Relaxed structures: BP

The outermost plane of P on both faces of a (110) film of BP was replaced by N, As or Sb. The film has 10 atoms in its cell. They relaxed, at the in-plane lattice that an earlier step gave it.

A (110) film of BP, about 8 Å thick, relaxed in LDA (Quantum ESPRESSO):
10
Lattice="4.4872 0 0 0 3.1729 0 0 0 19.3514" pbc="T T F"
P 3.375 0 6.362
B 2.44 1.586 6.838
B 4.426 0 8.077
P 1.033 1.586 8.08
P 3.308 0 9.676
B 2.19 1.586 9.676
B 4.426 0 11.274
P 1.033 1.586 11.272
B 2.44 1.586 12.514
P 3.375 0 12.989

A (110) film of BP, about 8 Å thick, with N for the outermost P, relaxed in LDA (Quantum ESPRESSO):
10
Lattice="4.4872 0 0 0 3.1729 0 0 0 19.6277" pbc="T T F"
N 3.218 0 7.095
B 2.634 1.586 7.123
B 4.372 0 8.113
P 1.029 1.586 8.159
P 3.353 0 9.814
B 2.187 1.586 9.814
B 4.372 0 11.515
P 1.029 1.586 11.469
N 3.218 0 12.532
B 2.634 1.586 12.505

A (110) film of BP, about 8 Å thick, with As for the outermost P, relaxed in LDA (Quantum ESPRESSO):
10
Lattice="4.4872 0 0 0 3.1729 0 0 0 19.6277" pbc="T T F"
As 3.412 0 6.339
B 2.397 1.586 6.937
B 4.433 0 8.236
P 1.035 1.586 8.224
P 3.302 0 9.814
B 2.189 1.586 9.814
B 4.433 0 11.391
P 1.035 1.586 11.404
B 2.397 1.586 12.69
As 3.412 0 13.288

A (110) film of BP, about 8 Å thick, with Sb for the outermost P, relaxed in LDA (Quantum ESPRESSO):
10
Lattice="4.4872 0 0 0 3.1729 0 0 0 19.6277" pbc="T T F"
Sb 3.52 0 6.081
B 2.265 1.586 6.847
P 1.046 1.586 8.24
B 4.445 0 8.262
P 3.296 0 9.814
B 2.197 1.586 9.814
B 4.445 0 11.366
P 1.046 1.586 11.388
B 2.265 1.586 12.781
Sb 3.52 0 13.547
